Relaxed structures: InAlS3

In InAlS3, every S atom was replaced by Se or Te. Each began in the structure of InAlS3, and the atoms and the lattice relaxed within its symmetry.

InAlSe3 (P63/mmc), held on the lattice of InAlS3, relaxed in PBE (VASP):
{"group": "P6_3/mmc", "cell": {"a": 3.979, "c": 15.391}, "sites": [["Al", "2c", "1/3", "2/3", 0.25], ["In", "2a", 0, 0, 0], ["Se", "2b", 0, 0, 0.25], ["Se", "4f", "1/3", "2/3", 0.0906]]}
